Hexagonal Ru4RhPt from first principles

The starting structure is that of Ru (P6_3/mmc), with 1/6 of the Ru replaced by Rh and 1/6 of the Ru replaced by Pt in one ordered arrangement.

Method
VASP relaxed the cell in PBE, with PBE PAW potentials (Ru_pv, Rh_pv, Pt), a 450 eV cutoff, Gaussian smearing of 0.1 eV. A copy was also relaxed with the machine-learned potential MACE-MPA-0.

Computing times, on virtual CPUs of a shared server
Method | k-points | One run
PBE (VASP) | 15×15×3 | 2.2 min on 1 CPU
r2SCAN (VASP) | 15×15×3 | 2.1 min on 2 CPUs
MACE-MPA-0 | n/a | under 1 s on 1 CPU
One run is the wall time to compute the 6-atom cell from scratch, at fixed geometry with those k-points, plus any analysis of its bands, orbitals and charges, which differs between methods.

The plasma energy is the unscreened one, from the bands' slopes on the Fermi surface, which was sampled on a fine grid of its own, and not on the k-mesh. It is not the plasmon's energy, which is shifted by transitions between bands. Among metals that have been measured, Drude fits to optical data mostly come within 10% of such values for simple and noble metals. They are up to about 40% lower for transition metals and their compounds, and lower still for strongly correlated ones. The mean over directions is a root mean square. Spin-orbit coupling can matter with Pt: in tests on metals with 5d elements, it lowered the plasma energy by 5% typically and 17% at most. The product ρλ of resistivity and mean free path follows from the Fermi surface alone, which was sampled on a fine grid of its own, and not on the k-mesh. It assumes one mean free path λ for all electrons, and gives neither ρ nor λ by itself. The smaller it is, the less resistivity a thin film's or wire's surfaces add. As a guide to real films it is rough: among metals that have been measured, fits to resistivity against thickness match it for some, and are larger for most, at times tenfold. The mean over directions is a harmonic one. Spin-orbit coupling can matter with Pt: in tests on W and Pt, it raised ρλ by 10 to 25%.

Properties
Method | Formation energy (eV/atom) | Volume per atom (Å³) | Drude plasma energy (mean over directions), in eV | Resistivity times mean free path, ρλ (mean over directions), in 10⁻¹⁶ Ω m²
PBE | 0.011 | 14.14 | 6.85 | 5.39
MACE-MPA-0 | 0.017 | 14.19 | n/a | n/a

It has no band gap in PBE, and the states at the Fermi level are mainly Ru d.

Stability
At 0 K, PBE finds no imaginary vibration at the zone centre.

Structure
The crystal is hexagonal, P-6m2 (No. 187), with a = 2.736 Å, c = 13.089 Å. Its sites are Ru 2g (0, 0, 0.1672), 2i (2/3, 1/3, 0.3247); Rh 1e (2/3, 1/3, 0); Pt 1b (0, 0, 1/2).